Relaxed structures: In3GaSb4

A uniaxial stress strained In3GaSb4 along [110]. Positive strain is tensile. The atoms and the rest of the lattice relaxed, so that the only stress is the imposed one.

In3GaSb4 (I-42m), relaxed in MS1 (VASP):
{"group": "I-42m", "cell": {"a": 6.471, "c": 25.626}, "sites": [["Ga", "4e", 0, 0, 0.1232], ["In", "4c", 0, 0.5, 0], ["In", "4d", 0, 0.5, 0.25], ["In", "4e", 0, 0, 0.3726], ["Sb", "8i", 0.236, 0.236, 0.8145], ["Sb", "8i", 0.2437, 0.2437, 0.0648]]}

In3GaSb4 (I-42m), -2% uniaxial strain along [110], relaxed in r2SCAN (VASP):
{"group": "Fmm2", "cell": {"a": 8.945, "b": 9.137, "c": 26.021}, "sites": [["Ga", "4a", 0, 0, 0.0017], ["Ga", "4a", 0, 0, 0.2486], ["In", "4a", 0, 0, 0.4988], ["In", "4a", 0, 0, 0.7526], ["In", "8b", 0.25, 0.25, 0.1255], ["In", "8b", 0.25, 0.25, 0.3754], ["Sb", "8c", 0, 0.2357, 0.3099], ["Sb", "8c", 0, 0.2425, 0.0598], ["Sb", "8d", 0.2361, 0, 0.9392], ["Sb", "8d", 0.2434, 0, 0.1894]]}

In3GaSb4 (I-42m), -2% uniaxial strain along [110], relaxed in PBEsol (VASP):
{"group": "Fmm2", "cell": {"a": 8.902, "b": 9.094, "c": 25.884}, "sites": [["Ga", "4a", 0, 0, 0.0021], ["Ga", "4a", 0, 0, 0.2484], ["In", "4a", 0, 0, 0.4984], ["In", "4a", 0, 0, 0.7528], ["In", "8b", 0.25, 0.25, 0.1255], ["In", "8b", 0.25, 0.25, 0.3755], ["Sb", "8c", 0, 0.2354, 0.3099], ["Sb", "8c", 0, 0.2432, 0.0598], ["Sb", "8d", 0.2355, 0, 0.9392], ["Sb", "8d", 0.2439, 0, 0.1893]]}

In3GaSb4 (I-42m), -2% uniaxial strain along [110], relaxed in MS1 (VASP):
{"group": "Fmm2", "cell": {"a": 8.947, "b": 9.149, "c": 25.979}, "sites": [["Ga", "4a", 0, 0, 0.0031], ["Ga", "4a", 0, 0, 0.2489], ["In", "4a", 0, 0, 0.4974], ["In", "4a", 0, 0, 0.7526], ["In", "8b", 0.25, 0.25, 0.1255], ["In", "8b", 0.25, 0.25, 0.3755], ["Sb", "8c", 0, 0.2363, 0.31], ["Sb", "8c", 0, 0.2447, 0.0597], ["Sb", "8d", 0.2345, 0, 0.9391], ["Sb", "8d", 0.2434, 0, 0.1892]]}

In3GaSb4 (I-42m), -1% uniaxial strain along [110], relaxed in r2SCAN (VASP):
{"group": "Fmm2", "cell": {"a": 9.036, "b": 9.131, "c": 25.888}, "sites": [["Ga", "4a", 0, 0, 0.0016], ["Ga", "4a", 0, 0, 0.2486], ["In", "4a", 0, 0, 0.4985], ["In", "4a", 0, 0, 0.7522], ["In", "8b", 0.25, 0.25, 0.1252], ["In", "8b", 0.25, 0.25, 0.3752], ["Sb", "8c", 0, 0.2359, 0.3101], ["Sb", "8c", 0, 0.2427, 0.06], ["Sb", "8d", 0.2361, 0, 0.9394], ["Sb", "8d", 0.2431, 0, 0.1896]]}

In3GaSb4 (I-42m), -1% uniaxial strain along [110], relaxed in PBEsol (VASP):
{"group": "Fmm2", "cell": {"a": 8.992, "b": 9.091, "c": 25.756}, "sites": [["Ga", "4a", 0, 0, 0.002], ["Ga", "4a", 0, 0, 0.2484], ["In", "4a", 0, 0, 0.4982], ["In", "4a", 0, 0, 0.7524], ["In", "8b", 0.25, 0.25, 0.1253], ["In", "8b", 0.25, 0.25, 0.3753], ["Sb", "8c", 0, 0.2357, 0.3101], ["Sb", "8c", 0, 0.2433, 0.06], ["Sb", "8d", 0.2357, 0, 0.9394], ["Sb", "8d", 0.2435, 0, 0.1895]]}

In3GaSb4 (I-42m), -1% uniaxial strain along [110], relaxed in MS1 (VASP):
{"group": "Fmm2", "cell": {"a": 9.038, "b": 9.146, "c": 25.833}, "sites": [["Ga", "4a", 0, 0, 0.0025], ["Ga", "4a", 0, 0, 0.2484], ["In", "4a", 0, 0, 0.4975], ["In", "4a", 0, 0, 0.7526], ["In", "8b", 0.25, 0.25, 0.1252], ["In", "8b", 0.25, 0.25, 0.3753], ["Sb", "8c", 0, 0.2359, 0.3102], ["Sb", "8c", 0, 0.2442, 0.06], ["Sb", "8d", 0.2352, 0, 0.9393], ["Sb", "8d", 0.2437, 0, 0.1895]]}

In3GaSb4 (I-42m), +1% uniaxial strain along [110], relaxed in r2SCAN (VASP):
{"group": "Fmm2", "cell": {"a": 9.125, "b": 9.218, "c": 25.642}, "sites": [["Ga", "4a", 0, 0, 0.7518], ["Ga", "4a", 0, 0, 0.9985], ["In", "4a", 0, 0, 0.2484], ["In", "4a", 0, 0, 0.5021], ["In", "8b", 0.25, 0.25, 0.1252], ["In", "8b", 0.25, 0.25, 0.3752], ["Sb", "8c", 0, 0.2361, 0.0601], ["Sb", "8c", 0, 0.2429, 0.81], ["Sb", "8d", 0.2361, 0, 0.6895], ["Sb", "8d", 0.243, 0, 0.9396]]}

In3GaSb4 (I-42m), +1% uniaxial strain along [110], relaxed in PBEsol (VASP):
{"group": "Fmm2", "cell": {"a": 9.08, "b": 9.174, "c": 25.498}, "sites": [["Ga", "4a", 0, 0, 0.7518], ["Ga", "4a", 0, 0, 0.9985], ["In", "4a", 0, 0, 0.2483], ["In", "4a", 0, 0, 0.5022], ["In", "8b", 0.25, 0.25, 0.1252], ["In", "8b", 0.25, 0.25, 0.3752], ["Sb", "8c", 0, 0.2361, 0.0601], ["Sb", "8c", 0, 0.2431, 0.81], ["Sb", "8d", 0.2361, 0, 0.6894], ["Sb", "8d", 0.2432, 0, 0.9395]]}

In3GaSb4 (I-42m), +2% uniaxial strain along [110], relaxed in r2SCAN (VASP):
{"group": "Fmm2", "cell": {"a": 9.127, "b": 9.31, "c": 25.508}, "sites": [["Ga", "4a", 0, 0, 0.7517], ["Ga", "4a", 0, 0, 0.9988], ["In", "4a", 0, 0, 0.2487], ["In", "4a", 0, 0, 0.5023], ["In", "8b", 0.25, 0.25, 0.1254], ["In", "8b", 0.25, 0.25, 0.3754], ["Sb", "8c", 0, 0.2363, 0.06], ["Sb", "8c", 0, 0.2426, 0.8098], ["Sb", "8d", 0.2363, 0, 0.6893], ["Sb", "8d", 0.2429, 0, 0.9394]]}

In3GaSb4 (I-42m), +2% uniaxial strain along [110], relaxed in PBEsol (VASP):
{"group": "Fmm2", "cell": {"a": 9.081, "b": 9.265, "c": 25.355}, "sites": [["Ga", "4a", 0, 0, 0.7519], ["Ga", "4a", 0, 0, 0.9987], ["In", "4a", 0, 0, 0.2485], ["In", "4a", 0, 0, 0.5024], ["In", "8b", 0.25, 0.25, 0.1255], ["In", "8b", 0.25, 0.25, 0.3754], ["Sb", "8c", 0, 0.2364, 0.06], ["Sb", "8c", 0, 0.2429, 0.8098], ["Sb", "8d", 0.2362, 0, 0.6892], ["Sb", "8d", 0.2432, 0, 0.9393]]}

In3GaSb4 (I-42m), +2% uniaxial strain along [110], other dimensions held, relaxed in r2SCAN (VASP):
{"group": "Fmm2", "cell": {"a": 9.127, "b": 9.31, "c": 25.764}, "sites": [["Ga", "4a", 0, 0, 0.7516], ["Ga", "4a", 0, 0, 0.9989], ["In", "4a", 0, 0, 0.2488], ["In", "4a", 0, 0, 0.5022], ["In", "8b", 0.25, 0.25, 0.1254], ["In", "8b", 0.25, 0.25, 0.3754], ["Sb", "8c", 0, 0.2365, 0.06], ["Sb", "8c", 0, 0.2425, 0.8098], ["Sb", "8d", 0.2366, 0, 0.6892], ["Sb", "8d", 0.2429, 0, 0.9394]]}

In3GaSb4 (I-42m), +2% uniaxial strain along [110], other dimensions held, relaxed in PBEsol (VASP):
{"group": "Fmm2", "cell": {"a": 9.083, "b": 9.265, "c": 25.633}, "sites": [["Ga", "4a", 0, 0, 0.7518], ["Ga", "4a", 0, 0, 0.9988], ["In", "4a", 0, 0, 0.2487], ["In", "4a", 0, 0, 0.5023], ["In", "8b", 0.25, 0.25, 0.1254], ["In", "8b", 0.25, 0.25, 0.3754], ["Sb", "8c", 0, 0.2365, 0.06], ["Sb", "8c", 0, 0.2428, 0.8098], ["Sb", "8d", 0.2365, 0, 0.6892], ["Sb", "8d", 0.2432, 0, 0.9393]]}

In3GaSb4 (I-42m), +2% uniaxial strain along [110], other dimensions held, relaxed in MS1 (VASP):
{"group": "Fmm2", "cell": {"a": 9.129, "b": 9.312, "c": 25.79}, "sites": [["Ga", "4a", 0, 0, 0.7516], ["Ga", "4a", 0, 0, 0.9986], ["In", "4a", 0, 0, 0.2492], ["In", "4a", 0, 0, 0.5024], ["In", "8b", 0.25, 0.25, 0.1253], ["In", "8b", 0.25, 0.25, 0.3753], ["Sb", "8c", 0, 0.2367, 0.06], ["Sb", "8c", 0, 0.2425, 0.81], ["Sb", "8d", 0.2373, 0, 0.6892], ["Sb", "8d", 0.2436, 0, 0.9393]]}
